Relaxed structures: Ga2Al3Sb4As

The amount of Hg in Ga2Al3Sb4As was varied, by putting it in place of one Ga atom (site 1 of 2) in cells of 30 and 20 atoms. In each cell the atoms and the lattice relaxed.

Hg substituting for Ga (site 1 of 2) in Ga2Al3Sb4As (R3m), 16.7% Hg, relaxed in PBE (VASP):
30
Lattice="6.5132 -3.7604 -0.0321 6.5178 3.7683 -0.0161 -2.2369 1.2915 17.7405" pbc="T T T"
Ga 8.695 -0.001 0.04
Hg 0.019 -0.011 0.121
Ga 4.353 -0.001 0.056
Sb 8.657 0.021 2.736
Sb 4.315 0.021 2.752
Sb -0.042 0.024 2.902
Al 2.151 -1.242 3.713
Al 6.491 -1.225 3.715
Al 4.311 2.52 3.731
As 2.15 -1.241 6.22
As 6.485 -1.216 6.215
As 4.3 2.52 6.231
Al 4.319 -2.494 6.905
Al 2.137 1.269 6.936
Al 6.487 1.283 6.919
Sb 4.312 -2.489 9.599
Sb 2.131 1.273 9.634
Sb 6.481 1.286 9.618
Ga 4.314 0.013 10.523
Ga 8.664 0.026 10.507
Ga -0.034 0.02 10.563
Sb -0.052 0.03 13.248
Sb 4.308 0.006 13.204
Sb 8.666 0.035 13.188
Al 2.128 -1.228 14.149
Al 6.507 -1.213 14.13
Al 4.309 2.5 14.146
Sb 2.028 -1.171 16.835
Sb 6.512 -1.167 16.808
Sb 4.271 2.473 16.824

Hg substituting for Ga (site 1 of 2) in Ga2Al3Sb4As (R3m), 25% Hg, relaxed in PBE (VASP):
20
Lattice="-4.3276 0 0 2.1638 -3.7478 0 0 2.4985 35.9739" pbc="T T T"
Hg 0 0 0.27
Sb 0 0 3.039
Al -2.164 -1.249 3.977
As -2.164 -1.249 6.481
Al 0 -2.499 7.187
Sb 0 -2.499 9.893
Ga 0 0 10.82
Sb 0 0 13.508
Al -2.164 -1.249 14.442
Sb -2.164 -1.249 17.137
Ga -2.164 1.249 18.075
Sb -2.164 1.249 20.754
Al 0 0 21.697
As 0 0 24.187
Al -2.164 -1.249 24.906
Sb -2.164 -1.249 27.599
Ga -2.164 1.249 28.532
Sb -2.164 1.249 31.216
Al 0 0 32.172
Sb 0 0 34.855
